Crystal record: LaVGe3 (P63/mmc)

The starting structure is Materials Project mp-1078802.

Method
VASP relaxed the atoms and the lattice in PBE, with PBE PAW potentials (V_pv, Ge_d, La), a 520 eV cutoff, Gaussian smearing of 0.1 eV and 5×5×5 k-points along the computed cell's own vectors. The spins are collinear and spin–orbit coupling is left out, so no moment has an orbital part. An atom's moment is the part within a sphere round it, so the atoms' moments needn't add up to the cell's.

Computing times, on virtual CPUs of a shared server
Method | k-points | Work | Runs | Total CPU time
PBE (VASP) | 5×5×5 | 1 cell of 10 atoms, relaxed | 6 | 11 h
A total includes any relaxation, mostly from another method's geometry, and further runs for band edges, spin states, other properties or references, whose cells and meshes can differ.

The PBE formation energy is against the pure elements, each relaxed by the same method, and has no fitted corrections. In a test on known compounds, such values lay typically 0.05 eV per atom from measured enthalpies, and over 0.18 in one case of ten. It doesn't show whether the crystal is stable against other compounds.

Structure
The crystal is hexagonal, P63/mmc (No. 194), with a = 6.309 Å, c = 5.669 Å. These and the sites are of the conventional cell, and the computed one has 10 atoms.

Element | Site | Position | Spin moment in PBE (μB)
V | 2a | 0, 0, 0 | 0.00
Ge | 6h | 0.1938, 0.3876, 1/4 | 0.00
La | 2d | 2/3, 1/3, 1/4 | 0.00

Results
Net spin moment of the 10-atom cell: PBE gives 0.00 μB
Formation energy: PBE gives −0.570 eV/atom
Volume: PBE gives 19.54 Å³ per atom

In PBE the state given has no atom with a moment of 0.1 μB or more, and no gap or one of under 0.1 eV. Its spins started with sizes of 2.5 μB on V. The crystal was first relaxed from a start with parallel spins, and two other patterns of signs were then tried at that geometry. Both ended with much the same moments as the first. An order that wasn't tried may lie lower. The relaxation kept the symmetry of the atoms and their starting spins. Any distortions of under 0.02 Å were then averaged out.

Experiment
The measured lattice constant a is 6.2587 Å (Bie, 2009), while PBE gives 6.309 Å. The measured lattice constant c is 5.6992 Å (Bie, 2009), while PBE gives 5.669 Å.